Crystal record: CoNiAl2 (P21)

The starting structure is that of CoSi (P2_13), with Si replaced by Al and half of the Co replaced by Ni in one ordered arrangement.

Method
GPAW relaxed the cell in PBE, with GPAW's PBE PAW data sets, plane waves to 650 eV, Gaussian smearing of 0.1 eV. A copy was also relaxed with the machine-learned potential MACE-MPA-0.

Computing times, on virtual CPUs of a shared server
Method | k-points | One run
PBE (GPAW) | 9×9×9 | 5.4 min on 8 CPUs
MACE-MPA-0 | n/a | under 1 s on 1 CPU
One run is the wall time to compute the 8-atom cell from scratch, at fixed geometry with those k-points, plus any analysis of its bands, orbitals and charges, which differs between methods.

The density of states is a broadened average over interpolated bands, and can be 20% or more from the value at the Fermi level itself. The properties listed below are for a state with no moment on Co or Ni.

Structure
The crystal is monoclinic (P21). Its primitive cell in fractional coordinates:
a, b, c = 4.618, 4.612, 4.623 Å; α, β, γ = 90°, 89.77°, 90°
Al 0.1517 0.3419 0.4008
Al 0.3412 0.6547 0.9115
Al 0.6588 0.1547 0.0885
Al 0.8483 0.8419 0.5992
Co 0.8516 0.6467 0.111
Co 0.1484 0.1467 0.889
Ni 0.6405 0.3568 0.5996
Ni 0.3595 0.8568 0.4004

Properties
Method | Formation energy (eV/atom) | Volume per atom (Å³) | Bulk modulus (GPa) | Density of states at E_F (states/eV per atom)
PBE | −0.515 | 12.31 | n/a | 0.80
MACE-MPA-0 | −0.545 | 12.14 | 156 | n/a

It has no band gap in PBE, and the states at the Fermi level are mainly Co d and Ni d.

Experiment
A sample of this composition has been made, with a cell that fits Pm-3m (Muralikrishna et al., 2020).

Stability
At 0 K, MACE-MPA-0 finds no imaginary vibration in a supercell of 64 atoms.